Relaxed structures: ZrTiO4

One point defect at a time was put into ZrTiO4: Ti vacancy; Zr vacancy; O interstitial. The perfect cell has 48 atoms. Its lattice was held, and the atoms relaxed.

A neutral Ti vacancy in ZrTiO4 (Pmma), 48-atom cell, spin-polarized, relaxed in PBEsol:
{"group": "Fmm2", "cell": {"a": 7.781, "b": 15.504, "c": 20.274}, "sites": [["O", "4a", 0, 0, 0.0638], ["O", "4a", 0, 0, 0.3444], ["O", "4a", 0, 0, 0.5429], ["O", "4a", 0, 0, 0.8353], ["O", "8b", 0.25, 0.25, 0.1533], ["O", "8b", 0.25, 0.25, 0.4625], ["O", "8c", 0, 0.117, 0.2098], ["O", "8c", 0, 0.1225, 0.4244], ["O", "8c", 0, 0.133, 0.7095], ["O", "8c", 0, 0.1448, 0.9182], ["O", "8c", 0, 0.2431, 0.5427], ["O", "8c", 0, 0.2494, 0.8492], ["O", "8d", 0.22, 0, 0.6553], ["O", "8d", 0.2404, 0, 0.4633], ["O", "16e", 0.2368, 0.1252, 0.0731], ["O", "16e", 0.2476, 0.1302, 0.2874], ["Ti", "4a", 0, 0, 0.4471], ["Ti", "8b", 0.25, 0.25, 0.0587], ["Ti", "8c", 0, 0.2375, 0.4484], ["Ti", "8d", 0.248, 0, 0.0514], ["Zr", "8c", 0, 0.1207, 0.8144], ["Zr", "8c", 0, 0.1245, 0.3171], ["Zr", "16e", 0.2497, 0.1229, 0.181]]}

A neutral O interstitial in ZrTiO4 (Pmma), 48-atom cell, spin-polarized, relaxed in PBEsol:
{"group": "C2/m", "cell": {"a": 7.781, "b": 15.504, "c": 10.858, "beta": 111.0}, "sites": [["O", "2b", 0, 0.5, 0], ["O", "4i", 0.0327, 0, 0.8091], ["O", "4i", 0.0752, 0.5, 0.7909], ["O", "4i", 0.1624, 0, 0.5799], ["O", "4i", 0.1662, 0.5, 0.578], ["O", "8j", 0.0359, 0.2534, 0.8081], ["O", "8j", 0.0528, 0.1257, 0.3493], ["O", "8j", 0.0642, 0.3753, 0.3509], ["O", "8j", 0.1631, 0.2524, 0.5788], ["O", "8j", 0.1637, 0.1281, 0.0761], ["O", "8j", 0.1663, 0.3712, 0.082], ["Ti", "4i", 0.0686, 0, 0.3851], ["Ti", "4i", 0.0777, 0.5, 0.3925], ["Ti", "8j", 0.0694, 0.2524, 0.3874], ["Zr", "8j", 0.0515, 0.1274, 0.861], ["Zr", "8j", 0.0584, 0.3812, 0.8629]]}
